Relaxed structures: Fe2NiO3

The outermost plane of Fe on both faces of a (001) film of Fe2NiO3 was replaced by Cr, Co or Cu. The film has 12 atoms in its cell. They relaxed, at the in-plane lattice that an earlier step gave it.

A (001) film of Fe2NiO3, about 13 Å thick, spin-polarized, relaxed in PBE (VASP):
12
Lattice="2.9814 0 0 0 2.9814 0 0 0 24.0172" pbc="T T F"
O 0 0 6.442
Fe 1.491 1.491 6.705
Ni 0 0 8.615
O 1.491 1.491 8.724
O 0 0 10.82
Fe 1.491 1.491 10.999
Fe 0 0 13.019
O 1.491 1.491 13.198
O 0 0 15.294
Ni 1.491 1.491 15.402
Fe 0 0 17.312
O 1.491 1.491 17.576

A (001) film of Fe2NiO3, about 13 Å thick, with Cr for the outermost Fe, spin-polarized, relaxed in PBE (VASP):
12
Lattice="2.9814 0 0 0 2.9814 0 0 0 24.1814" pbc="T T F"
O 0 0 6.299
Cr 1.491 1.491 6.476
O 1.491 1.491 8.433
Ni 0 0 8.674
O 0 0 10.743
Fe 1.491 1.491 11.153
Fe 0 0 13.028
O 1.491 1.491 13.439
Ni 1.491 1.491 15.507
O 0 0 15.748
Cr 0 0 17.706
O 1.491 1.491 17.882

A (001) film of Fe2NiO3, about 13 Å thick, with Co for the outermost Fe, spin-polarized, relaxed in PBE (VASP):
12
Lattice="2.9814 0 0 0 2.9814 0 0 0 24.1814" pbc="T T F"
Co 1.491 1.491 6.58
O 0 0 6.658
Ni 0 0 8.702
O 1.491 1.491 8.851
Fe 1.491 1.491 10.934
O 0 0 11.04
O 1.491 1.491 13.141
Fe 0 0 13.248
O 0 0 15.33
Ni 1.491 1.491 15.479
O 1.491 1.491 17.523
Co 0 0 17.601

A (001) film of Fe2NiO3, about 13 Å thick, with Cu for the outermost Fe, spin-polarized, relaxed in PBE (VASP):
12
Lattice="2.9814 0 0 0 2.9814 0 0 0 24.1814" pbc="T T F"
Cu 1.491 1.491 6.407
O 0 0 6.56
Ni 0 0 8.593
O 1.491 1.491 8.896
Fe 1.491 1.491 10.92
O 0 0 11.042
O 1.491 1.491 13.14
Fe 0 0 13.261
O 0 0 15.286
Ni 1.491 1.491 15.588
O 1.491 1.491 17.622
Cu 0 0 17.775
